Crystal record: La2Pd4InAl (P-3m1)

The starting structure is a calculated one from the Open Quantum Materials Database.

How was it computed?
VASP relaxed the cell in r2SCAN, with PBE PAW potentials (Al, Pd, In_d, La), a 450 eV cutoff, Gaussian smearing of 0.1 eV. That geometry also served for the hybrid HSE06 (VASP). A copy was also relaxed with PBEsol (VASP) and the machine-learned potential PET-OMat-S.

Computing times, on virtual CPUs of a shared Intel Xeon server
Method | k-points | One run
r2SCAN (VASP) | 9×9×4 | 2.2 min on 4 CPUs
PBEsol (VASP) | 9×9×4 | 3.9 min on 1 CPU
MS1 (VASP) | 9×9×4 | 6.4 min on 2 CPUs
HSE06 (VASP) | 8×8×4 | 25 min on 16 CPUs
PET-OMat-S | n/a | under 1 s on 1 CPU
One run is the wall time to compute the 8-atom cell from scratch, at fixed geometry with those k-points, plus any analysis of its bands, orbitals and charges, which differs between methods. HSE06 (VASP) takes its exact exchange from every second k-point along each axis.

HSE06 tends to make a metal's bands too wide and its moments too large, so a GGA is often nearer to measurement. The density of states is a broadened average over interpolated bands, and can be 20% or more from the value at the Fermi level itself.

Where are the atoms?
{"space_group": "P-3m1 (No. 164)", "abc_angstrom": [4.555, 4.555, 9.556], "angles": [90, 90, 120], "sites": [["Al", "1b", 0, 0, 0.5], ["Pd", "2d", 0.6667, 0.3333, 0.4347], ["Pd", "2d", 0.6667, 0.3333, 0.0776], ["In", "1a", 0, 0, 0], ["La", "2d", 0.3333, 0.6667, 0.2524]]}

What is known of its stability?
At 0 K, PBEsol finds no imaginary vibration at the zone centre.

What does the calculation predict?
Formation energy (eV/atom): r2SCAN gives −0.870, PBEsol gives −0.805, PET-OMat-S gives −0.829
Volume per atom (Å³): r2SCAN gives 21.47, PBEsol gives 20.71, PET-OMat-S gives 21.82
Bulk modulus (GPa): PBEsol gives 96, PET-OMat-S gives 80
Density of states at E_F (states/eV per atom): r2SCAN gives 0.50, HSE06 gives 0.39, PBEsol gives 0.51
Shear modulus (GPa): PBEsol gives 35, PET-OMat-S gives 28
Debye temperature from elasticity (K): PBEsol gives 246, PET-OMat-S gives 224
Highest phonon at Γ (cm⁻¹): PBEsol gives 244, PET-OMat-S gives 227

It has no band gap in r2SCAN. It has none in HSE06 either.